Relaxed structures: Pt3Cu4Al

The amount of Mn in Pt3Cu4Al was varied, by putting it in place of one Cu atom (site 4 of 4) in cells of 32 and 8 atoms. In each cell the atoms and the lattice relaxed.

Pt3Cu4Al (R3m), relaxed in PBEsol:
{"group": "R3m", "cell": {"a": 2.711, "c": 50.263}, "sites": [["Al", "3a", 0, 0, 0.37], ["Cu", "3a", 0, 0, 0.2526], ["Cu", "3a", 0, 0, 0.6246], ["Cu", "3a", 0, 0, 0.8808], ["Cu", "3a", 0, 0, 0.9971], ["Pt", "3a", 0, 0, 0.1253], ["Pt", "3a", 0, 0, 0.5058], ["Pt", "3a", 0, 0, 0.7438]]}

Mn substituting for Cu (site 4 of 4) in Pt3Cu4Al (R3m), 6.25% Mn, spin-polarized, relaxed in PBEsol:
{"group": "R3m", "cell": {"a": 5.433, "c": 50.323}, "sites": [["Al", "3a", 0, 0, 0.3703], ["Al", "9b", 0.1667, 0.3334, 0.7035], ["Cu", "3a", 0, 0, 0.2526], ["Cu", "3a", 0, 0, 0.6252], ["Cu", "3a", 0, 0, 0.9972], ["Cu", "9b", 0.0016, 0.5008, 0.9973], ["Cu", "9b", 0.0021, 0.5011, 0.2529], ["Cu", "9b", 0.1668, 0.3336, 0.958], ["Cu", "9b", 0.1668, 0.3336, 0.2141], ["Mn", "3a", 0, 0, 0.8796], ["Pt", "3a", 0, 0, 0.1248], ["Pt", "3a", 0, 0, 0.5055], ["Pt", "3a", 0, 0, 0.7439], ["Pt", "9b", 0.0001, 0.5001, 0.1251], ["Pt", "9b", 0.1667, 0.3334, 0.0771], ["Pt", "9b", 0.1672, 0.3344, 0.8389]]}

Mn substituting for Cu (site 4 of 4) in Pt3Cu4Al (R3m), 6.25% Mn, spin-polarized, relaxed in r2SCAN:
{"group": "R3m", "cell": {"a": 5.461, "c": 50.607}, "sites": [["Al", "3a", 0, 0, 0.6297], ["Al", "9b", 0.1667, 0.3334, 0.9632], ["Cu", "3a", 0, 0, 0.0027], ["Cu", "3a", 0, 0, 0.3745], ["Cu", "3a", 0, 0, 0.7474], ["Cu", "9b", 0.0004, 0.5002, 0.1191], ["Cu", "9b", 0.0008, 0.5004, 0.3752], ["Cu", "9b", 0.1677, 0.3355, 0.3359], ["Cu", "9b", 0.1694, 0.3389, 0.08], ["Mn", "3a", 0, 0, 0.1202], ["Pt", "3a", 0, 0, 0.2566], ["Pt", "3a", 0, 0, 0.4943], ["Pt", "3a", 0, 0, 0.8756], ["Pt", "9b", 0.0017, 0.5009, 0.4944], ["Pt", "9b", 0.1667, 0.3334, 0.5901], ["Pt", "9b", 0.1668, 0.3335, 0.2084]]}

Mn substituting for Cu (site 4 of 4) in Pt3Cu4Al (R3m), 25% Mn, spin-polarized, relaxed in PBEsol:
8
Lattice="1.3651 2.3644 0 -1.3651 2.3644 0 0 -1.5763 16.7766" pbc="T T T"
Cu 0 0 0.132
Cu 0 1.576 2.087
Cu 0 3.153 4.035
Mn 0 0 6.022
Pt 0 1.576 8.116
Pt 0 3.153 10.499
Pt 0 0 12.903
Al 0 1.576 14.925

Mn substituting for Cu (site 4 of 4) in Pt3Cu4Al (R3m), 25% Mn, spin-polarized, relaxed in r2SCAN:
8
Lattice="1.3811 2.3921 0 -1.3811 2.3921 0 0 -1.5947 16.847" pbc="T T T"
Cu 0 0 0.12
Cu 0 1.595 2.074
Cu 0 3.189 4.016
Mn 0 0 6.046
Pt 0 1.595 8.159
Pt 0 3.189 10.571
Pt 0 0 12.994
Al 0 1.595 14.984
